Crystal record: RhSeSO8 (Cm)

RhSeSO8 was built from RhS2O8 (C2/m) by replacing 50% of the S by Se in an ordered pattern.

VASP relaxed the cell in rev-vdW-DF2, with PBE PAW potentials (O, S, Se, Rh_pv), a 520 eV cutoff, Gaussian smearing of 0.1 eV.

Computing times, on virtual CPUs of a shared AMD EPYC server
Method | k-points | One run
rev-vdW-DF2 (VASP) | 6×6×7 | not given
r2SCAN+D3(BJ) (VASP) | 6×6×7 | not given
r2SCAN-L (VASP) | 6×6×7 | not given
HSE06+D3(BJ) (VASP) | 3×3×4 | not given
PBEsol+DMFT (w2dynamics) | 8×6×6 | 24 min on 8 CPUs
One run is the wall time to compute the 11-atom cell from scratch, at fixed geometry with those k-points, plus any analysis of its bands, orbitals and charges, which differs between methods. DMFT's k-points and times are for primitive cells, which can have fewer atoms, and one run covers its bands and all the iterations of its loop.

rev-vdW-DF2 often misses the gap of magnetic compounds like this one. The formation energy's elemental references include the S8 molecule. The spins were started parallel, and another order may lie lower.

data_RhSeSO8
_symmetry_space_group_name_H-M 'Cm'
_symmetry_Int_Tables_number 8
_cell_length_a 9.004
_cell_length_b 7.226
_cell_length_c 4.696
_cell_angle_alpha 90
_cell_angle_beta 99.2
_cell_angle_gamma 90
loop_
_atom_site_label
_atom_site_fract_x
_atom_site_fract_y
_atom_site_fract_z
O1 0.1823 0 0.2769
O2 0.8178 0 0.6812
O3 0.3954 0 0.749
O4 0.6331 0 0.2574
O5 0.1067 0.1737 0.7781
O6 0.3775 0.3382 0.2411
Se1 0.2158 0 0.6466
S1 0.7914 0 0.354
Rh1 0.9956 0 0.9965

Rh has 6 O at 1.96 to 2.05 Å; Se has 4 O at 1.61 to 1.77 Å; S has 4 O at 1.43 to 1.54 Å.

Method | Formation energy (eV/atom) | Spin moment per atom (μB) | Volume per atom (Å³)
rev-vdW-DF2 | −0.839 | 0.09 | 13.71

It has no band gap in rev-vdW-DF2. Dynamical mean-field theory (PBEsol+DMFT in w2dynamics; U = 4.5 eV and J = 0.67 eV on Rh d; a static U of 8 eV on O p and 3 eV on S p and 3 eV on Se p) describes the paramagnet at 600 K. Such results depend on U and J, and a gap is typically 0.6 eV off. The paramagnet is an insulator, whose states are 53% Rh d just below the gap and 77% just above. It has a gap of about 0.4 eV and unscreened d moments of up to 0.8 μB.